Crystal record: Sc6S2Se2Te5 (C2/m)

Sc6S2Se2Te5 was built from Sb6S2Se2Te5 (C2/m; itself made from Sb2Te3 by substitution) by replacing Sb by Sc.

VASP relaxed the cell in r2SCAN+D3(BJ), with PBE PAW potentials (S, Sc_sv, Se, Te), a 450 eV cutoff, Gaussian smearing of 0.1 eV. That geometry also served for the hybrid HSE06+D3(BJ) (VASP) and TM (VASP). A copy was also relaxed with rev-vdW-DF2 (VASP).

Computing times, on virtual CPUs of a shared Intel Xeon server
Method | k-points | One run
r2SCAN+D3(BJ) (VASP) | 7×3×7 | 7.8 min on 16 CPUs
rev-vdW-DF2 (VASP) | 7×3×7 | 5.5 min on 16 CPUs
TM (VASP) | 7×3×7 | 13 min on 6 CPUs
HSE06+D3(BJ) (VASP) | 4×2×4 | 55 min on 16 CPUs
One run is the wall time to compute the 15-atom cell from scratch, at fixed geometry with those k-points, plus any analysis of its bands, orbitals and charges, which differs between methods.

Spin-orbit coupling is left out of the properties listed below, though the crystal holds Te. The formation energy's elemental references include the S8 molecule. TM is Tao and Mo's meta-GGA, which comes from an expansion of the density matrix. TM typically makes a semiconductor's gap 1.0 eV too narrow.

Property | r2SCAN+D3(BJ) | HSE06+D3(BJ) | rev-vdW-DF2 | TM
Band gap (eV) | 0.76 | 1.16 | 0.36 | 0.56
Formation energy (eV/atom) | −1.674 | n/a | −1.474 | n/a
Volume per atom (Å³) | 27.13 | n/a | 26.84 | n/a
Harmonic-mean hole mass (m_e) | 0.32 | n/a | 0.28 | n/a

In r2SCAN+D3(BJ) the gap is indirect; the valence edge is mainly Te p; the conduction edge is mainly Sc d.

data_Sc6S2Se2Te5
_symmetry_space_group_name_H-M 'C2/m'
_symmetry_Int_Tables_number 12
_cell_length_a 20.578
_cell_length_b 3.964
_cell_length_c 10.308
_cell_angle_alpha 90
_cell_angle_beta 104.52
_cell_angle_gamma 90
loop_
_atom_site_label
_atom_site_fract_x
_atom_site_fract_y
_atom_site_fract_z
S1 0.2391 0 0.7095
Se1 0.834 0 0.0041
Sc1 0.6404 0 0.1789
Sc2 0.2946 0 0.1747
Sc3 0.0345 0 0.8117
Te1 0.4255 0 0.3443
Te2 0.1019 0 0.3399
Te3 0 0.5 0